Computed properties of TaNb5As2P4 (P1)

This crystal was modelled from Nb3AsP2 (Fdd2; itself made from NbP by substitution) by replacing 16.7% of the Nb by Ta in an ordered pattern.

How was it computed?
We optimised the atoms and lattice with plane-wave r2SCAN in our DFT code. For comparison we relaxed it with PBEsol (our DFT code) and the machine-learned potential PET-MAD-S 1.6.

Computing times, on virtual CPUs of a shared AMD EPYC server
Method | k-points | One run
r2SCAN (our DFT code) | 6×6×6 | 2.2 min on 2 CPUs
PBEsol (our DFT code) | 6×6×6 | 2.4 min on 1 CPU
HSE06 (VASP) | 3×3×3 | not given
PET-MAD-S 1.6 | n/a | under 1 s on 1 CPU
One run is the wall time to compute the 12-atom cell from scratch, at fixed geometry with those k-points, plus any analysis of its bands, orbitals and charges, which differs between methods.

The formation energy's elemental references include orthorhombic P.

Where are the atoms?
data_TaNb5As2P4
_symmetry_space_group_name_H-M 'P1'
_symmetry_Int_Tables_number 1
_cell_length_a 4.776
_cell_length_b 6.249
_cell_length_c 7.547
_cell_angle_alpha 83.06
_cell_angle_beta 71.61
_cell_angle_gamma 67.56
loop_
_atom_site_label
_atom_site_fract_x
_atom_site_fract_y
_atom_site_fract_z
P1 0.7547 0.168 0.3308
P2 0.3347 0.6666 0.1693
P3 0.9962 0.6685 0.8309
P4 0.0771 0.1681 0.6687
As1 0.4159 0.169 0
As2 0.6667 0.6681 0.5001
Ta1 0.1738 0.3298 0.3371
Nb1 0.7589 0.8304 0.1634
Nb2 0.8312 0.3393 0.0001
Nb3 0.4095 0.8308 0.8368
Nb4 0.4951 0.331 0.6631
Nb5 0.0819 0.8388 0.4997

What does the calculation predict?
Formation energy (eV/atom): r2SCAN gives −0.976, PBEsol gives −0.964, PET-MAD-S 1.6 gives −0.975
Volume per atom (Å³): r2SCAN gives 16.46, PBEsol gives 16.05, PET-MAD-S 1.6 gives 16.46
Bulk modulus (GPa): PBEsol gives 196, PET-MAD-S 1.6 gives 166
Shear modulus (GPa): PBEsol gives 112, PET-MAD-S 1.6 gives 97

It has no band gap in r2SCAN.

What is known of its stability?
At 0 K, r2SCAN finds no imaginary vibration at the zone centre.